Crystal record: Sc3Hf2Ti3N8 (C2/m)

This crystal was modelled from Sc3Hf5N8 (R-3m) by replacing 60% of the Hf by Ti in an ordered pattern.

How was it computed?
The geometry is from r2SCAN (VASP, 520 eV cutoff) under symmetry constraints. Single-point runs followed with HLE17 (VASP). Values from PBEsol (GPAW) and the machine-learned potential SevenNet-0 follow a separate relaxation.

Computing times, on virtual CPUs of a shared Intel Xeon server
Method | k-points | One run
r2SCAN (VASP) | 6×6×6 | not given
r2SCAN (GPAW) | 6×6×6 | 29 min on 8 CPUs
PBEsol (GPAW) | 6×6×6 | 11 min on 8 CPUs
HLE17 (VASP) | 6×6×6 | not given
SevenNet-0 | n/a | under 1 s on 1 CPU
One run is the wall time to compute the 16-atom cell from scratch, at fixed geometry with those k-points, plus any analysis of its bands, orbitals and charges, which differs between methods.

HLE17 is the meta-GGA TPSS with its exchange raised by a quarter and its correlation halved, for band gaps. The density of states is a broadened average over interpolated bands, and can be 20% or more from the value at the Fermi level itself.

What does the calculation predict?
Formation energy (eV/atom): r2SCAN gives −2.078, PBEsol gives −1.976, SevenNet-0 gives −1.875
Volume per atom (Å³): r2SCAN gives 10.75, PBEsol gives 10.53, SevenNet-0 gives 10.87
Bulk modulus (GPa): SevenNet-0 gives 255
Density of states within 0.4 eV of E_F (states/eV per atom): r2SCAN gives 0.34, PBEsol gives 0.33, HLE17 gives 0.42

It has no band gap in r2SCAN, and the states at the Fermi level are mainly Ti d.

What is known of its stability?
At 0 K, SevenNet-0 finds no imaginary vibration at the zone centre. Its r2SCAN energy of mixing from Sc3Hf5N8 and Sc3Ti5N8 in the R-3m structure is +15 meV/atom.

Where are the atoms?
The crystal is monoclinic (C2/m). Its primitive cell in POSCAR format:
Sc3Hf2Ti3N8
1.0
3.1146 1.7982 5.1043
-3.1193 1.8046 5.105
0.0032 -3.6037 5.105
N Sc Ti Hf
8 3 3 2
Direct
0.2496 0.2541 0.2541
0.7504 0.7459 0.7459
0.7527 0.2555 0.7473
0.2473 0.7445 0.2527
0.7527 0.7473 0.2555
0.2473 0.2527 0.7445
0.253 0.75 0.75
0.747 0.25 0.25
0 0 0.5
0.5 0 0
0 0.5 0
0 0 0
0.5 0.5 0.5
0 0.5 0.5
0.5 0.5 0
0.5 0 0.5